Relaxed structures: TiMoS2Se2

One point defect at a time was put into TiMoS2Se2: Mo-on-Ti antisite; S-on-Se antisite (next to 3 Ti); Mo interstitial. The perfect cell has 24 atoms. Its lattice was held, and the atoms relaxed.

TiMoS2Se2 (P3m1), relaxed in r2SCAN+rVV10:
{"group": "P3m1", "cell": {"a": 3.319, "c": 12.592}, "sites": [["Mo", "1c", "2/3", "1/3", 0.7608], ["S", "1b", "1/3", "2/3", 0.8793], ["S", "1c", "2/3", "1/3", 0.1228], ["Se", "1b", "1/3", "2/3", 0.6284], ["Se", "1c", "2/3", "1/3", 0.3716], ["Ti", "1b", "1/3", "2/3", 0.2372]]}

A neutral Mo-on-Ti antisite in TiMoS2Se2 (P3m1), 24-atom cell, relaxed in r2SCAN+rVV10:
{"group": "P3m1", "cell": {"a": 6.637, "c": 12.592}, "sites": [["Mo", "1a", 0, 0, 0.7573], ["Mo", "1c", "2/3", "1/3", 0.239], ["Mo", "3d", 0.1667, 0.3333, 0.239], ["S", "1a", 0, 0, 0.1205], ["S", "1c", "2/3", "1/3", 0.8799], ["S", "3d", 0.0001, 0.5001, 0.1206], ["S", "3d", 0.1635, 0.327, 0.8774], ["Se", "1a", 0, 0, 0.3714], ["Se", "1c", "2/3", "1/3", 0.6285], ["Se", "3d", 0.1665, 0.3331, 0.628], ["Se", "3d", 0.5, 0.0001, 0.3714], ["Ti", "3d", 0.5007, 0.0014, 0.7648]]}

A neutral Mo-on-Ti antisite in TiMoS2Se2 (P3m1), 24-atom cell, relaxed in rVV10:
{"group": "P3m1", "cell": {"a": 6.725, "c": 12.58}, "sites": [["Mo", "1a", 0, 0, 0.7584], ["Mo", "1c", "2/3", "1/3", 0.2382], ["Mo", "3d", 0.1667, 0.3333, 0.2382], ["S", "1a", 0, 0, 0.1182], ["S", "1c", "2/3", "1/3", 0.8817], ["S", "3d", 0.0002, 0.5001, 0.1184], ["S", "3d", 0.1643, 0.3286, 0.8793], ["Se", "1a", 0, 0, 0.3734], ["Se", "1c", "2/3", "1/3", 0.6263], ["Se", "3d", 0.1669, 0.3338, 0.6262], ["Se", "3d", 0.5, 0.0001, 0.3734], ["Ti", "3d", 0.501, 0.0019, 0.7659]]}

A neutral S-on-Se antisite (next to 3 Ti) in TiMoS2Se2 (P3m1), 24-atom cell, relaxed in r2SCAN+rVV10:
{"group": "P3m1", "cell": {"a": 6.637, "c": 12.592}, "sites": [["Mo", "1a", 0, 0, 0.2395], ["Mo", "3d", 0.5, 0.0001, 0.2399], ["S", "1a", 0, 0, 0.6393], ["S", "1a", 0, 0, 0.8786], ["S", "1b", "1/3", "2/3", 0.1213], ["S", "3d", 0.3336, 0.1668, 0.1212], ["S", "3d", 0.5005, 0.001, 0.8754], ["Se", "1b", "1/3", "2/3", 0.3721], ["Se", "3d", 0.0004, 0.5002, 0.6268], ["Se", "3d", 0.3328, 0.1664, 0.3722], ["Ti", "1b", "1/3", "2/3", 0.763], ["Ti", "3d", 0.3302, 0.1651, 0.7599]]}

A neutral S-on-Se antisite (next to 3 Ti) in TiMoS2Se2 (P3m1), 24-atom cell, relaxed in rVV10:
{"group": "P3m1", "cell": {"a": 6.725, "c": 12.58}, "sites": [["Mo", "1a", 0, 0, 0.2386], ["Mo", "3d", 0.5001, 0.0001, 0.2391], ["S", "1a", 0, 0, 0.6378], ["S", "1a", 0, 0, 0.8799], ["S", "1b", "1/3", "2/3", 0.1191], ["S", "3d", 0.3336, 0.1668, 0.119], ["S", "3d", 0.5009, 0.0019, 0.877], ["Se", "1b", "1/3", "2/3", 0.3741], ["Se", "3d", 0.001, 0.5005, 0.6252], ["Se", "3d", 0.3327, 0.1664, 0.3743], ["Ti", "1b", "1/3", "2/3", 0.7668], ["Ti", "3d", 0.3297, 0.1648, 0.7601]]}

A neutral Mo interstitial in TiMoS2Se2 (P3m1), 24-atom cell, relaxed in r2SCAN+rVV10:
25
Lattice="6.6372 0 0 -3.3186 5.748 0 0 0 12.5916" pbc="T T T"
S 1.612 1.082 1.413
S 5.025 1.082 1.413
S 0 3.878 1.411
S 3.319 3.926 1.447
Mo 0 0.084 2.938
Mo 3.319 0.1 2.868
Mo -1.669 2.974 2.938
Mo 1.669 2.974 2.938
Se 1.678 1.042 4.584
Se 4.96 1.042 4.584
Se 3.319 3.927 4.624
Se 0 3.952 4.581
Se 3.319 0.049 7.836
Se 0 0.072 7.783
Se -1.646 2.917 7.817
Se 1.646 2.917 7.817
Ti 3.319 3.94 9.389
Ti 1.647 0.977 9.481
Ti 4.99 0.977 9.481
Mo 0 3.879 9.514
S 1.754 2.985 10.947
S 4.883 2.985 10.947
S 3.319 0.073 10.961
S 3.319 5.718 11.027
Ti 0 2.015 11.971

A neutral Mo interstitial in TiMoS2Se2 (P3m1), 24-atom cell, relaxed in rVV10:
25
Lattice="6.725 0 0 -3.3625 5.824 0 0 0 12.5798" pbc="T T T"
S 1.635 1.093 1.405
S 5.09 1.093 1.405
S 0 3.928 1.403
S 3.363 3.976 1.436
Mo 0 0.083 2.947
Mo 3.363 0.098 2.877
Mo -1.691 3.011 2.947
Mo 1.691 3.011 2.947
Se 1.699 1.054 4.628
Se 5.026 1.054 4.628
Se 0 4 4.626
Se 3.363 3.977 4.667
Se 0 0.076 7.736
Se 3.363 0.055 7.786
Se -1.67 2.957 7.765
Se 1.67 2.957 7.765
Ti 3.363 3.993 9.369
Ti 1.67 0.995 9.464
Ti 5.055 0.995 9.464
Mo 0 3.932 9.488
S 1.783 3.025 10.941
S 4.943 3.025 10.941
S 3.363 0.076 10.952
S 3.363 5.795 11.013
Ti 0 2.042 11.957
